Computed properties of Ca6As2I3Br3 (P-4m2)

Ca6As2I3Br3 was derived from Ca6As2Cl3Br3 (P-4m2; itself made from Ca3AsCl3 by substitution) by rearranging the Cl and Br atoms into a pattern of space group Pmmm, then rearranging the Cl and Br atoms into a pattern of space group P-4m2, then replacing Cl by I.

How was it computed?
PBEsol: plane-wave DFT (Quantum ESPRESSO), gave the structure
SevenNet-l3i5: machine-learned potential, relaxed for itself

Computing times, on virtual CPUs of a shared server
Method | k-points | One run
PBEsol (Quantum ESPRESSO) | 4×4×2 | 3.1 min on 8 CPUs
SevenNet-l3i5 | n/a | under 1 s on 1 CPU
One run is the wall time to compute the 14-atom cell from scratch, at fixed geometry with those k-points, plus any analysis of its bands, orbitals and charges, which differs between methods.

Spin-orbit coupling is left out of the properties listed below, though the crystal holds I. The formation energy's elemental references include the Br2 molecule and the I2 molecule.

Where are the atoms?
The crystal is tetragonal (P-4m2). Its primitive cell in POSCAR format:
Ca6As2I3Br3
1.0
6.0118 0 0
0 6.0118 0
0 0 11.9775
I Ca As Br
3 6 2 3
Direct
0 0.5 0.2495
0.5 0.5 0.9994
0.5 0 0.7493
0 0 0.2496
0.5 0 0.0091
0 0.5 0.9897
0 0 0.7492
0.5 0 0.4909
0 0.5 0.5079
0 0 0.9994
0 0 0.4994
0.5 0 0.2501
0 0.5 0.7487
0.5 0.5 0.4994

What does the calculation predict?
Method | Band gap (eV) | Formation energy (eV/atom) | Volume per atom (Å³)
PBEsol | 1.29 | −1.739 | 30.92
SevenNet-l3i5 | n/a | −1.661 | 32.72

In PBEsol the gap is direct; the valence edge is mainly As p; the conduction edge is mainly Ca d.

What is known of its stability?
At 0 K, SevenNet-l3i5 finds a vibration that is very soft or unstable.